Relaxed structures: ZnIn2O4

The amount of Ge in ZnIn2O4 was varied, by putting it in place of one In atom in cells of 28 and 14 atoms. In each cell the atoms and the lattice relaxed.

Ge substituting for In in ZnIn2O4 (Fd-3m), 12.5% Ge, relaxed in PBEsol (GPAW):
{"group": "P2/m", "cell": {"a": 6.275, "b": 6.293, "c": 8.877, "beta": 90.21}, "sites": [["Ge", "1d", 0.5, 0, 0], ["In", "1a", 0, 0, 0], ["In", "1f", 0, 0.5, 0.5], ["In", "1h", 0.5, 0.5, 0.5], ["In", "4o", 0.2524, 0.2492, 0.7515], ["O", "2m", 0.014, 0, 0.7578], ["O", "2m", 0.4958, 0, 0.7784], ["O", "2n", 0.0117, 0.5, 0.7507], ["O", "2n", 0.4869, 0.5, 0.7443], ["O", "4o", 0.2513, 0.2584, 0.5058], ["O", "4o", 0.2745, 0.2201, 0.9981], ["Zn", "2m", 0.2483, 0, 0.371], ["Zn", "2n", 0.2571, 0.5, 0.1247]]}

Ge substituting for In in ZnIn2O4 (Fd-3m), 25% Ge, relaxed in PBEsol (GPAW):
{"group": "R-3m", "cell": {"a": 6.287, "c": 15.202}, "sites": [["Ge", "3a", 0, 0, 0], ["In", "9d", 0, 0.5, 0.5], ["O", "6c", 0, 0, 0.2429], ["O", "18h", 0.0347, 0.5173, 0.7439], ["Zn", "6c", 0, 0, 0.3729]]}
